Relaxed structures from a DFT study of Si on Al's site in AlSb (F-43m)

They can include metastable forms and reference structures, such as a clean host or a free molecule. Learned potentials proposed many of the starting structures, and made any amorphous part.

A periodic cell (Al26Sb27Si, charge -1), relaxed in HSE06:
54
Lattice="9.2372 0 -9.2372 0 9.2372 -9.2372 9.2372 9.2372 0" pbc="T T T"
Al 12.225 12.229 -18.351
Al 15.383 15.393 -18.442
Sb 10.526 10.575 -17.183
Sb 13.823 13.835 -16.94
Sb 16.909 16.938 -16.907
Al 12.207 9.382 -15.505
Al 9.362 12.234 -15.484
Al 9.252 6.177 -15.376
Al 6.178 9.274 -15.354
Al 15.377 12.335 -15.379
Al 12.341 15.385 -15.37
Sb 10.808 7.747 -13.877
Sb 7.743 10.828 -13.856
Sb 13.828 10.775 -13.882
Sb 10.77 13.842 -13.882
Sb 16.954 13.848 -13.831
Sb 13.884 16.946 -13.825
Al 6.188 6.161 -12.286
Al 12.314 6.196 -12.299
Al 3.119 9.274 -12.292
Al 9.251 9.251 -12.317
Al 15.401 9.305 -12.31
Al 6.181 12.329 -12.294
Al 12.333 12.339 -12.333
Al 9.269 15.401 -12.32
Sb 7.723 7.717 -10.752
Sb 13.877 7.729 -10.763
Sb 10.795 10.798 -10.771
Sb 7.715 13.882 -10.759
Sb 13.88 13.852 -10.756
Sb 10.803 16.945 -10.791
Sb 10.821 4.618 -10.74
Sb 4.621 10.828 -10.731
Sb 16.987 10.768 -10.721
Al 6.195 3.082 -9.194
Al 3.099 6.179 -9.219
Al 9.255 6.151 -9.219
Al 12.325 9.249 -9.224
Al 6.159 9.25 -9.222
Al 9.247 12.327 -9.228
Sb 7.734 4.62 -7.651
Sb 4.599 7.749 -7.663
Sb 10.798 7.704 -7.678
Sb 7.705 10.799 -7.679
Sb 13.865 10.793 -7.672
Sb 10.791 13.874 -7.683
Al 6.178 6.198 -6.157
Al 9.254 9.249 -6.151
Al 3.106 3.114 -6.131
Sb 4.647 4.662 -4.591
Sb 7.714 7.733 -4.596
Sb 10.804 10.792 -4.608
Al 0.041 3.078 -3.04
Si 8.285 8.229 -0.947

A periodic cell (Al26Sb27Si, charge -2, net moment 1 μB), relaxed in HSE06:
54
Lattice="9.2372 0 -9.2372 0 9.2372 -9.2372 9.2372 9.2372 0" pbc="T T T"
Al 15.433 15.439 -18.312
Sb 17.106 17.109 -17.112
Sb 13.778 13.774 -17.009
Sb 10.581 10.642 -16.933
Al 15.481 18.378 -15.479
Al 12.257 9.255 -15.391
Al 9.2 12.291 -15.357
Al 15.358 12.352 -15.386
Al 12.323 15.336 -15.415
Al 18.324 15.455 -15.444
Sb 10.742 7.661 -13.868
Sb 13.915 16.883 -13.929
Sb 7.655 10.761 -13.838
Sb 13.849 10.767 -13.841
Sb 16.964 13.811 -13.823
Sb 10.746 13.862 -13.832
Al 12.394 18.422 -12.389
Al 12.292 6.172 -12.281
Al 9.229 9.226 -12.321
Al 6.18 12.328 -12.284
Al 12.304 12.313 -12.303
Al 15.396 15.35 -12.322
Al 15.407 9.261 -12.249
Al 18.444 12.204 -12.216
Sb 10.748 4.612 -10.763
Sb 7.684 7.683 -10.769
Sb 4.614 10.769 -10.795
Sb 10.759 10.77 -10.757
Sb 10.837 16.969 -10.809
Sb 13.879 7.669 -10.733
Sb 7.678 13.908 -10.735
Sb 13.829 13.86 -10.742
Sb 16.952 10.694 -10.611
Al 2.914 12.133 -9.251
Al 9.217 6.141 -9.219
Al 3.069 6.181 -9.202
Al 6.155 9.248 -9.238
Al 12.324 9.228 -9.224
Al 9.232 12.344 -9.224
Al 15.352 12.298 -9.198
Sb 7.667 4.618 -7.663
Sb 4.611 7.73 -7.669
Sb 10.768 7.685 -7.683
Sb 7.687 10.794 -7.681
Sb 10.744 13.9 -7.664
Sb 13.841 10.763 -7.65
Al 12.291 12.324 -6.162
Al 6.135 6.166 -6.127
Al 9.245 9.251 -6.145
Sb 4.597 4.62 -4.587
Sb 7.68 7.729 -4.602
Sb 10.789 10.777 -4.592
Al 9.222 6.195 -3.052
Si 1.111 0.996 -1.125

A periodic cell (Al26Sb27Si, net moment 1 μB), relaxed in HSE06:
54
Lattice="9.2372 0 -9.2372 0 9.2372 -9.2372 9.2372 9.2372 0" pbc="T T T"
Al 15.386 15.404 -18.449
Sb 10.725 10.735 -16.982
Sb 13.836 13.834 -16.94
Sb 16.885 16.968 -16.875
Al 9.218 6.167 -15.381
Al 15.389 12.312 -15.391
Al 12.314 15.384 -15.394
Sb 13.849 10.762 -13.86
Sb 10.768 13.834 -13.871
Sb 13.856 16.92 -13.854
Sb 10.763 7.702 -13.845
Sb 7.686 10.786 -13.842
Sb 16.936 13.839 -13.842
Al 6.161 6.151 -12.313
Al 12.321 6.172 -12.314
Al 9.23 9.248 -12.307
Al 12.318 12.312 -12.318
Al 9.257 15.405 -12.32
Sb 10.779 4.635 -10.779
Sb 7.695 7.7 -10.775
Sb 13.851 7.706 -10.758
Sb 4.631 10.791 -10.789
Sb 10.775 10.787 -10.771
Sb 13.868 13.841 -10.774
Sb 7.71 13.892 -10.759
Sb 10.837 16.966 -10.818
Sb 16.96 10.765 -10.742
Al 3.094 6.165 -9.251
Si 9.215 18.4 -9.254
Al 6.168 3.07 -9.211
Al 9.24 6.168 -9.235
Al 12.312 9.249 -9.225
Al 6.164 9.25 -9.242
Al 9.239 12.329 -9.231
Sb 7.695 4.638 -7.694
Sb 4.631 7.702 -7.706
Sb 10.78 7.7 -7.69
Sb 7.7 10.787 -7.694
Sb 13.848 10.787 -7.682
Sb 10.767 13.892 -7.703
Al 3.071 3.107 -6.166
Al 9.208 3.058 -6.176
Al 3.062 9.212 -6.173
Al 9.248 9.25 -6.157
Al 6.128 0.008 -6.122
Al 6.158 6.167 -6.147
Sb 4.618 4.629 -4.612
Sb 7.712 7.707 -4.62
Sb 10.792 10.79 -4.621
Al 3.114 0.007 -3.106
Al 0.02 3.067 -3.064
Al 6.174 3.11 -3.065
Al 6.164 9.22 -3.068
Al 3.057 3.056 -0.024

A periodic cell (Al26Sb27Si, charge -3), relaxed in HSE06:
54
Lattice="9.2372 0 -9.2372 0 9.2372 -9.2372 9.2372 9.2372 0" pbc="T T T"
Al 15.421 15.428 -18.296
Sb 17.117 17.094 -17.107
Sb 13.755 13.724 -17.042
Sb 10.516 10.642 -16.929
Al 15.486 18.385 -15.49
Al 12.217 9.3 -15.391
Al 15.354 12.37 -15.374
Al 12.327 15.309 -15.434
Al 18.307 15.432 -15.414
Al 9.194 12.299 -15.348
Sb 13.934 16.856 -13.953
Sb 10.752 7.651 -13.867
Sb 7.669 10.758 -13.837
Sb 13.83 10.777 -13.836
Sb 17.001 13.75 -13.774
Sb 10.723 13.891 -13.825
Al 3.215 9.204 -12.421
Al 12.286 6.149 -12.269
Al 9.23 9.21 -12.318
Al 12.286 12.331 -12.309
Al 6.236 12.35 -12.295
Al 15.407 15.325 -12.33
Al 15.388 9.318 -12.206
Sb 10.751 4.577 -10.754
Sb 7.69 7.661 -10.763
Sb 4.683 10.783 -10.824
Sb 10.757 10.768 -10.756
Sb 10.857 17.038 -10.831
Sb 13.876 7.66 -10.735
Sb 7.704 13.942 -10.732
Sb 13.783 13.901 -10.744
Sb 16.926 10.67 -10.513
Al 2.879 12.012 -9.291
Al 9.206 6.092 -9.216
Al 3.055 6.241 -9.204
Al 12.312 9.209 -9.222
Al 6.179 9.25 -9.239
Al 15.279 12.294 -9.234
Al 9.24 12.356 -9.22
Sb 7.624 4.596 -7.669
Sb 10.749 7.661 -7.688
Sb 4.603 7.771 -7.655
Sb 7.696 10.808 -7.673
Sb 13.819 10.76 -7.654
Sb 10.75 13.928 -7.669
Al 12.296 12.338 -6.181
Al 6.134 6.186 -6.132
Al 9.251 9.25 -6.144
Sb 4.61 4.625 -4.588
Sb 7.652 7.771 -4.59
Sb 10.812 10.783 -4.611
Al 9.227 6.255 -3.052
Al 9.231 12.07 -2.892
Si 1.231 1.054 -1.23

A periodic cell (Al26Sb27Si, charge +1), relaxed in DD-RSH-CAM:
54
Lattice="9.2372 0 -9.2372 0 9.2372 -9.2372 9.2372 9.2372 0" pbc="T T T"
Sb 16.961 16.957 -16.961
Sb 10.76 10.76 -16.949
Sb 13.862 13.865 -16.927
Sb 13.858 10.79 -13.852
Sb 10.785 13.864 -13.85
Sb 16.928 13.863 -13.859
Sb 13.856 16.938 -13.856
Sb 10.778 7.702 -13.839
Sb 7.701 10.775 -13.845
Al 6.159 6.165 -12.314
Al 9.237 9.237 -12.304
Al 12.312 12.315 -12.308
Sb 10.771 4.632 -10.773
Sb 7.695 7.7 -10.776
Sb 13.84 7.699 -10.778
Sb 4.628 10.776 -10.77
Sb 10.776 10.778 -10.775
Sb 16.953 10.756 -10.761
Sb 7.697 13.839 -10.776
Sb 13.851 13.865 -10.781
Sb 10.752 16.959 -10.75
Si 9.239 0.009 -9.235
Al 6.152 3.084 -9.212
Al 3.083 6.156 -9.202
Al 9.237 6.171 -9.236
Al 6.168 9.237 -9.235
Al 12.306 9.236 -9.238
Al 9.239 12.307 -9.235
Sb 7.7 4.63 -7.703
Sb 4.633 7.702 -7.694
Sb 10.778 7.699 -7.697
Sb 7.699 10.778 -7.697
Sb 13.845 10.774 -7.703
Sb 10.778 13.843 -7.694
Al 6.158 0.027 -6.157
Al 3.084 3.075 -6.154
Al 9.208 3.088 -6.15
Al 6.154 6.147 -6.155
Al 0.033 6.156 -6.151
Al 12.316 6.166 -6.158
Al 9.236 9.234 -6.167
Al 6.165 12.314 -6.163
Al 3.087 9.207 -6.147
Sb 4.618 4.615 -4.619
Sb 7.698 7.695 -4.633
Sb 10.773 10.773 -4.63
Al 3.082 0.027 -3.079
Al 0.029 3.084 -3.085
Al 6.153 3.075 -3.082
Al 3.082 6.148 -3.082
Al 9.207 6.152 -3.079
Al 6.152 9.201 -3.087
Al 3.083 3.088 -0.025
Al 6.155 6.154 -0.033

A periodic cell (Al26Sb27Si, charge -1), relaxed in DD-RSH-CAM:
54
Lattice="9.2372 0 -9.2372 0 9.2372 -9.2372 9.2372 9.2372 0" pbc="T T T"
Al 15.383 15.392 -18.439
Al 12.22 12.223 -18.348
Sb 10.511 10.562 -17.198
Sb 13.821 13.832 -16.941
Sb 16.911 16.942 -16.907
Al 12.201 9.386 -15.51
Al 9.366 12.229 -15.489
Al 9.252 6.178 -15.376
Al 6.179 9.275 -15.353
Al 15.377 12.335 -15.378
Al 12.341 15.385 -15.369
Sb 10.81 7.75 -13.879
Sb 7.745 10.831 -13.857
Sb 13.826 10.774 -13.883
Sb 10.77 13.84 -13.885
Sb 16.955 13.847 -13.831
Sb 13.884 16.946 -13.824
Al 6.189 6.161 -12.286
Al 12.315 6.196 -12.299
Al 3.12 9.275 -12.291
Al 9.251 9.25 -12.318
Al 15.402 9.31 -12.309
Al 6.182 12.33 -12.294
Al 12.333 12.339 -12.334
Al 9.273 15.401 -12.32
Sb 7.723 7.717 -10.751
Sb 13.881 7.73 -10.763
Sb 10.795 10.799 -10.772
Sb 7.715 13.886 -10.758
Sb 13.88 13.852 -10.755
Sb 10.803 16.95 -10.789
Sb 10.823 4.617 -10.739
Sb 4.621 10.83 -10.729
Sb 16.993 10.766 -10.714
Al 6.196 3.081 -9.194
Al 3.099 6.181 -9.219
Al 9.255 6.15 -9.219
Al 12.325 9.249 -9.224
Al 6.158 9.25 -9.222
Al 9.247 12.327 -9.228
Sb 10.799 7.703 -7.678
Sb 4.598 7.751 -7.661
Sb 7.705 10.799 -7.679
Sb 13.865 10.793 -7.672
Sb 10.791 13.874 -7.684
Sb 7.735 4.619 -7.649
Al 6.178 6.199 -6.156
Al 9.254 9.249 -6.15
Al 3.106 3.114 -6.131
Sb 4.647 4.662 -4.591
Sb 7.714 7.734 -4.593
Sb 10.804 10.792 -4.608
Al 0.042 3.078 -3.039
Si 8.282 8.223 -0.951

A periodic cell (Al26Sb27Si, charge -2, net moment 1 μB), relaxed in DD-RSH-CAM:
54
Lattice="9.2372 0 -9.2372 0 9.2372 -9.2372 9.2372 9.2372 0" pbc="T T T"
Al 15.437 15.443 -18.309
Sb 17.119 17.123 -17.126
Sb 13.778 13.776 -17.011
Sb 10.572 10.632 -16.936
Al 15.485 18.376 -15.484
Al 12.257 9.255 -15.392
Al 9.2 12.289 -15.359
Al 15.358 12.353 -15.387
Al 12.323 15.335 -15.415
Al 18.321 15.459 -15.448
Sb 10.741 7.66 -13.871
Sb 13.918 16.883 -13.931
Sb 7.654 10.761 -13.839
Sb 13.85 10.766 -13.841
Sb 16.966 13.813 -13.824
Sb 10.745 13.862 -13.832
Al 12.394 18.419 -12.389
Al 12.293 6.172 -12.281
Al 9.229 9.225 -12.322
Al 6.179 12.328 -12.283
Al 12.304 12.312 -12.303
Al 15.396 15.349 -12.322
Al 15.408 9.26 -12.248
Al 18.438 12.204 -12.213
Sb 10.749 4.611 -10.763
Sb 7.684 7.684 -10.77
Sb 4.61 10.77 -10.794
Sb 10.759 10.77 -10.757
Sb 10.833 16.968 -10.806
Sb 13.882 7.668 -10.732
Sb 7.677 13.909 -10.733
Sb 13.829 13.859 -10.74
Sb 16.955 10.686 -10.603
Al 9.217 6.141 -9.219
Al 3.069 6.181 -9.2
Al 6.155 9.249 -9.238
Al 12.325 9.228 -9.225
Al 2.912 12.134 -9.245
Al 9.232 12.344 -9.225
Al 15.354 12.296 -9.197
Sb 7.667 4.618 -7.664
Sb 4.612 7.731 -7.669
Sb 10.768 7.686 -7.683
Sb 7.688 10.795 -7.681
Sb 10.743 13.9 -7.662
Sb 13.841 10.763 -7.649
Al 12.29 12.323 -6.161
Al 6.135 6.165 -6.127
Al 9.245 9.252 -6.145
Sb 4.597 4.62 -4.586
Sb 7.68 7.729 -4.602
Sb 10.787 10.777 -4.587
Al 9.22 6.195 -3.052
Si 1.112 0.997 -1.127

A periodic cell (Al26Sb27Si, net moment 1 μB), relaxed in DD-RSH-CAM:
54
Lattice="9.2372 0 -9.2372 0 9.2372 -9.2372 9.2372 9.2372 0" pbc="T T T"
Al 15.386 15.404 -18.45
Sb 10.725 10.735 -16.982
Sb 13.836 13.833 -16.94
Sb 16.888 16.969 -16.878
Al 9.218 6.167 -15.381
Al 15.389 12.312 -15.391
Al 12.314 15.383 -15.394
Sb 13.849 10.762 -13.86
Sb 10.768 13.834 -13.871
Sb 13.856 16.92 -13.854
Sb 10.763 7.703 -13.845
Sb 7.686 10.787 -13.842
Sb 16.937 13.839 -13.843
Al 6.161 6.151 -12.313
Al 12.321 6.171 -12.314
Al 9.23 9.248 -12.307
Al 12.318 12.312 -12.319
Al 9.257 15.405 -12.32
Sb 10.779 4.636 -10.779
Sb 7.695 7.7 -10.776
Sb 13.851 7.706 -10.758
Sb 4.631 10.792 -10.788
Sb 10.775 10.787 -10.771
Sb 13.868 13.84 -10.774
Sb 7.71 13.892 -10.759
Sb 10.834 16.967 -10.815
Sb 16.961 10.765 -10.742
Al 3.094 6.165 -9.25
Si 9.215 18.4 -9.254
Al 6.168 3.07 -9.211
Al 9.24 6.168 -9.235
Al 6.164 9.25 -9.242
Al 12.312 9.248 -9.225
Al 9.239 12.328 -9.231
Sb 7.695 4.639 -7.694
Sb 4.631 7.702 -7.706
Sb 10.78 7.701 -7.69
Sb 7.7 10.787 -7.694
Sb 13.848 10.787 -7.682
Sb 10.767 13.892 -7.703
Al 3.071 3.107 -6.165
Al 9.208 3.057 -6.177
Al 3.061 9.212 -6.174
Al 9.248 9.25 -6.157
Al 6.129 0.008 -6.123
Al 6.158 6.167 -6.148
Sb 4.618 4.629 -4.612
Sb 7.712 7.707 -4.62
Sb 10.792 10.79 -4.622
Al 3.113 0.008 -3.105
Al 0.02 3.067 -3.063
Al 6.173 3.11 -3.065
Al 6.165 9.22 -3.067
Al 3.056 3.055 -0.025

A periodic cell (Al26Sb27Si, charge -3), relaxed in DD-RSH-CAM:
54
Lattice="9.2372 0 -9.2372 0 9.2372 -9.2372 9.2372 9.2372 0" pbc="T T T"
Al 15.418 15.423 -18.304
Sb 17.113 17.088 -17.104
Sb 13.753 13.727 -17.037
Sb 10.523 10.64 -16.933
Al 15.488 18.397 -15.492
Al 12.22 9.294 -15.387
Al 15.354 12.369 -15.374
Al 12.325 15.309 -15.431
Al 18.315 15.427 -15.413
Al 9.19 12.297 -15.347
Sb 13.944 16.856 -13.963
Sb 10.752 7.65 -13.86
Sb 7.664 10.764 -13.826
Sb 13.829 10.78 -13.833
Sb 16.995 13.754 -13.774
Sb 10.722 13.886 -13.826
Al 12.457 18.435 -12.426
Al 12.291 6.143 -12.274
Al 9.23 9.212 -12.316
Al 12.286 12.333 -12.307
Al 6.227 12.353 -12.287
Al 15.403 15.326 -12.327
Al 15.386 9.312 -12.21
Sb 10.748 4.586 -10.753
Sb 7.688 7.661 -10.764
Sb 4.677 10.775 -10.821
Sb 10.759 10.768 -10.759
Sb 10.858 17.037 -10.832
Sb 13.869 7.66 -10.737
Sb 7.709 13.938 -10.733
Sb 13.787 13.897 -10.74
Sb 16.932 10.671 -10.523
Al 2.882 12.02 -9.296
Al 9.204 6.098 -9.213
Al 3.057 6.238 -9.203
Al 6.182 9.249 -9.238
Al 12.311 9.211 -9.222
Al 15.283 12.292 -9.227
Al 9.241 12.352 -9.223
Sb 7.623 4.602 -7.665
Sb 10.752 7.662 -7.686
Sb 4.604 7.773 -7.659
Sb 7.696 10.81 -7.674
Sb 10.752 13.924 -7.674
Sb 13.808 10.766 -7.648
Al 12.288 12.34 -6.172
Al 6.132 6.191 -6.13
Al 9.249 9.249 -6.148
Sb 4.614 4.623 -4.593
Sb 7.657 7.772 -4.591
Sb 10.81 10.774 -4.609
Al 9.226 6.252 -3.052
Al 9.235 12.08 -2.9
Si 1.233 1.056 -1.235
